Relaxed structures: WMo2Si6

Biaxial strain was applied to WMo2Si6 in the (010) plane. Positive strain is tensile. Indices refer to the conventional cell of the ordered crystal (C222). On the hexagonal axes of the simpler crystal in which Mo and W aren't told apart, (010) is of the type {10-10}. The atoms and the rest of the lattice relaxed, so that the only stress is the imposed one.

WMo2Si6 (C222), relaxed in rSCAN (VASP):
{"group": "C222", "cell": {"a": 4.589, "b": 7.943, "c": 6.581}, "sites": [["Mo", "4k", 0.25, 0.25, 0.8335], ["Si", "4h", 0, 0.1644, 0.5], ["Si", "8l", 0.2447, 0.0818, 0.1663], ["W", "2c", 0, 0.5, 0.5]]}

WMo2Si6 (C222), +1% biaxial strain in the (010) plane, relaxed in r2SCAN (VASP):
{"group": "C222", "cell": {"a": 4.631, "b": 7.905, "c": 6.654}, "sites": [["Mo", "4k", 0.25, 0.25, 0.8337], ["Si", "4h", 0, 0.1648, 0.5], ["Si", "8l", 0.2448, 0.0819, 0.1663], ["W", "2c", 0, 0.5, 0.5]]}

WMo2Si6 (C222), +1% biaxial strain in the (010) plane, relaxed in rSCAN (VASP):
{"group": "C222", "cell": {"a": 4.635, "b": 7.907, "c": 6.645}, "sites": [["Mo", "4k", 0.25, 0.25, 0.8336], ["Si", "4h", 0, 0.1647, 0.5], ["Si", "8l", 0.2447, 0.0818, 0.1664], ["W", "2c", 0, 0.5, 0.5]]}

WMo2Si6 (C222), +2% biaxial strain in the (010) plane, relaxed in r2SCAN (VASP):
{"group": "C222", "cell": {"a": 4.677, "b": 7.873, "c": 6.72}, "sites": [["Mo", "4k", 0.25, 0.25, 0.8337], ["Si", "4h", 0, 0.1651, 0.5], ["Si", "8l", 0.2448, 0.0819, 0.1664], ["W", "2c", 0, 0.5, 0.5]]}

WMo2Si6 (C222), +2% biaxial strain in the (010) plane, relaxed in PBEsol (Quantum ESPRESSO):
{"group": "C222", "cell": {"a": 4.668, "b": 7.849, "c": 6.707}, "sites": [["Mo", "4k", 0.25, 0.25, 0.8337], ["Si", "4h", 0, 0.1653, 0.5], ["Si", "8l", 0.2453, 0.0821, 0.1661], ["W", "2c", 0, 0.5, 0.5]]}

WMo2Si6 (C222), +2% biaxial strain in the (010) plane, relaxed in rSCAN (VASP):
{"group": "C222", "cell": {"a": 4.681, "b": 7.874, "c": 6.711}, "sites": [["Mo", "4k", 0.25, 0.25, 0.8336], ["Si", "4h", 0, 0.165, 0.5], ["Si", "8l", 0.2448, 0.0818, 0.1665], ["W", "2c", 0, 0.5, 0.5]]}

WMo2Si6 (C222), +3% biaxial strain in the (010) plane, relaxed in r2SCAN (VASP):
{"group": "C222", "cell": {"a": 4.723, "b": 7.844, "c": 6.786}, "sites": [["Mo", "4k", 0.25, 0.25, 0.8337], ["Si", "4h", 0, 0.1653, 0.5], ["Si", "8l", 0.2448, 0.0819, 0.1664], ["W", "2c", 0, 0.5, 0.5]]}

WMo2Si6 (C222), +3% biaxial strain in the (010) plane, relaxed in PBEsol (Quantum ESPRESSO):
{"group": "C222", "cell": {"a": 4.713, "b": 7.819, "c": 6.773}, "sites": [["Mo", "4k", 0.25, 0.25, 0.8337], ["Si", "4h", 0, 0.1655, 0.5], ["Si", "8l", 0.2453, 0.0821, 0.1662], ["W", "2c", 0, 0.5, 0.5]]}

WMo2Si6 (C222), +3% biaxial strain in the (010) plane, relaxed in rSCAN (VASP):
{"group": "C222", "cell": {"a": 4.726, "b": 7.844, "c": 6.777}, "sites": [["Mo", "4k", 0.25, 0.25, 0.8337], ["Si", "4h", 0, 0.1653, 0.5], ["Si", "8l", 0.2448, 0.0818, 0.1665], ["W", "2c", 0, 0.5, 0.5]]}

WMo2Si6 (C222), +3% biaxial strain in the (010) plane, other dimensions held, relaxed in r2SCAN (VASP):
{"group": "C222", "cell": {"a": 4.723, "b": 7.942, "c": 6.786}, "sites": [["Mo", "4k", 0.25, 0.25, 0.8338], ["Si", "4h", 0, 0.1654, 0.5], ["Si", "8l", 0.2449, 0.0818, 0.1664], ["W", "2c", 0, 0.5, 0.5]]}

WMo2Si6 (C222), +3% biaxial strain in the (010) plane, other dimensions held, relaxed in PBEsol (Quantum ESPRESSO):
{"group": "C222", "cell": {"a": 4.713, "b": 7.918, "c": 6.773}, "sites": [["Mo", "4k", 0.25, 0.25, 0.8337], ["Si", "4h", 0, 0.1656, 0.5], ["Si", "8l", 0.2454, 0.082, 0.1662], ["W", "2c", 0, 0.5, 0.5]]}

WMo2Si6 (C222), +3% biaxial strain in the (010) plane, other dimensions held, relaxed in rSCAN (VASP):
{"group": "C222", "cell": {"a": 4.726, "b": 7.946, "c": 6.777}, "sites": [["Mo", "4k", 0.25, 0.25, 0.8337], ["Si", "4h", 0, 0.1654, 0.5], ["Si", "8l", 0.2449, 0.0817, 0.1666], ["W", "2c", 0, 0.5, 0.5]]}
